Computed properties of Ir2Co5NiGe4 (Fmm2)

This crystal was built from PtNi3Ge2 (P4mm) by replacing 83.3% of the Ni by Co in an ordered pattern, then replacing Pt by Ir.

Method
The geometry is from PBEsol (our DFT code, 420 eV cutoff) under symmetry constraints. Values from the machine-learned potential SevenNet-0 follow a separate relaxation.

Computing times, on virtual CPUs of a shared AMD EPYC server
Method | k-points | One run
PBEsol (our DFT code) | 6×6×6 | 2.5 min on 1 CPU
r2SCAN (our DFT code) | 6×6×6 | 1.9 min on 2 CPUs
MGGAC (VASP) | 6×6×6 | not given
HSE06 (our DFT code) | 6×6×6 | 2.3 min on 16 CPUs
SevenNet-0 | n/a | under 1 s on 1 CPU
PBEsol+DMFT (w2dynamics) | 8×8×8 | not given
One run is the wall time to compute the 12-atom cell from scratch, at fixed geometry with those k-points, plus any analysis of its bands, orbitals and charges, which differs between methods. DMFT's k-points and times are for primitive cells, which can have fewer atoms, and one run covers its bands and all the iterations of its loop.

The density of states is a broadened average over interpolated bands, and can be 20% or more from the value at the Fermi level itself. Bulk Ir2Co5NiGe4 was computed with parallel spins. At its relaxed geometry under PBEsol, one antiparallel start ends within 15 meV per magnetic atom, so the true order is left open. The k-mesh alone can make changes of about 3% in the density of states, so its trend here is hardly resolved.

Structure
The crystal is orthorhombic (Fmm2). Its primitive cell in fractional coordinates:
a, b, c = 4.998, 4.998, 6.965 Å; α, β, γ = 110.66°, 110.66°, 90.95°
Co 0.0029 0.0167 0.0196
Co 0.5167 0.5029 0.0196
Co 0.9245 0.9245 0.349
Co 0.4245 0.4245 0.349
Co 0.9223 0.4223 0.3445
Ni 0.425 0.925 0.3501
Ge 0.335 0.2909 0.6259
Ge 0.7909 0.835 0.6259
Ge 0.0512 0.5512 0.0924
Ge 0.5412 0.0412 0.0924
Ir 0.3213 0.8213 0.6972
Ir 0.8759 0.3759 0.6972

Properties
Property | PBEsol | SevenNet-0
Formation energy (eV/atom) | −0.107 | −0.185
Spin moment per atom (μB) | 0.45 | n/a
Volume per atom (Å³) | 12.53 | 12.84
Density of states within 0.4 eV of E_F (states/eV per atom) | 1.01 | n/a

It has no band gap in PBEsol, and the states at the Fermi level are mainly Co d. MGGAC in the program VASP disagrees on the density of states within 0.4 eV of E_F, giving 0.44 states/eV per atom. r2SCAN in our DFT code disagrees on the density of states within 0.4 eV of E_F, giving 0.56 states/eV per atom. GAM in the program VASP has no result, as its relaxation didn't settle in 14 steps. Local-orbital PBEsol in the program CP2K has no result, as it didn't converge within the allowed steps. Dynamical mean-field theory (PBEsol+DMFT in w2dynamics; U = 7.3 eV and J = 0.88 eV on Co d; U = 8.5 eV and J = 0.93 eV on Ni d) describes the paramagnet at 600 K. Such results depend on U and J. The paramagnet is a Fermi liquid. It has a mass enhancement of 1.8 and no large unscreened d moment.

Stability
At 0 K, PBEsol finds it unstable against strain.